Relaxed structures: SnGeTeSe

In SnGeTeSe, every Ge atom was replaced by Zn, Cd or Pb. Each began in the structure of SnGeTeSe, and the atoms and the lattice relaxed within its symmetry.

SnGeTeSe (Cm), relaxed in PBE (VASP):
{"group": "Cm", "cell": {"a": 7.71, "b": 4.25, "c": 14.145, "beta": 101.35}, "sites": [["Ge", "2a", 0.2241, 0.5, 0.2398], ["Ge", "2a", 0.4923, 0.5, 0.0207], ["Se", "2a", 0.1565, 0, 0.3503], ["Se", "2a", 0.4128, 0, 0.1278], ["Sn", "2a", 0.2575, 0, 0.7563], ["Sn", "2a", 0.4975, 0, 0.4746], ["Te", "2a", 0.159, 0.5, 0.8949], ["Te", "2a", 0.4052, 0.5, 0.6145]]}

SnZnTeSe (R3m), relaxed in PBE (VASP):
{"group": "R3m", "cell": {"a": 4.235, "c": 44.736}, "sites": [["Se", "3a", 0, 0, 0.4595], ["Se", "3a", 0, 0, 0.7186], ["Sn", "3a", 0, 0, 0.574], ["Sn", "3a", 0, 0, 0.9999], ["Te", "3a", 0, 0, 0.294], ["Te", "3a", 0, 0, 0.8691], ["Zn", "3a", 0, 0, 0.4029], ["Zn", "3a", 0, 0, 0.8079]]}

SnCdTeSe (Cm), unstable to distortion according to a learned potential, relaxed in PBE (VASP):
{"group": "Cm", "cell": {"a": 7.873, "b": 4.221, "c": 14.195, "beta": 96.16}, "sites": [["Cd", "2a", 0.0511, 0, 0.9959], ["Cd", "2a", 0.2616, 0, 0.7671], ["Se", "2a", 0.081, 0.5, 0.8621], ["Se", "2a", 0.2968, 0.5, 0.635], ["Sn", "2a", 0.2553, 0.5, 0.2508], ["Sn", "2a", 0.4741, 0, 0.5246], ["Te", "2a", 0.0918, 0, 0.3794], ["Te", "2a", 0.3833, 0, 0.1062]]}

SnPbTeSe (Cm), relaxed in PBE (VASP):
{"group": "Cm", "cell": {"a": 7.74, "b": 4.465, "c": 14.801, "beta": 99.98}, "sites": [["Pb", "2a", 0.2408, 0, 0.7506], ["Pb", "2a", 0.4865, 0.5, 0.9914], ["Se", "2a", 0.1036, 0.5, 0.8689], ["Se", "2a", 0.3556, 0.5, 0.6262], ["Sn", "2a", 0.2427, 0.5, 0.2572], ["Sn", "2a", 0.4981, 0, 0.5161], ["Te", "2a", 0.1103, 0, 0.3841], ["Te", "2a", 0.3574, 0, 0.1266]]}

SnCdTeSe (Cm), held on the lattice of SnGeTeSe, relaxed in PBE (VASP):
{"group": "Cm", "cell": {"a": 7.712, "b": 4.25, "c": 14.141, "beta": 101.36}, "sites": [["Cd", "2a", 0.0132, 0, 0.9908], ["Cd", "2a", 0.2128, 0, 0.7605], ["Se", "2a", 0.0489, 0.5, 0.8641], ["Se", "2a", 0.3789, 0.5, 0.6417], ["Sn", "2a", 0.2476, 0.5, 0.2493], ["Sn", "2a", 0.4865, 0, 0.5249], ["Te", "2a", 0.1288, 0, 0.3825], ["Te", "2a", 0.3783, 0, 0.1073]]}
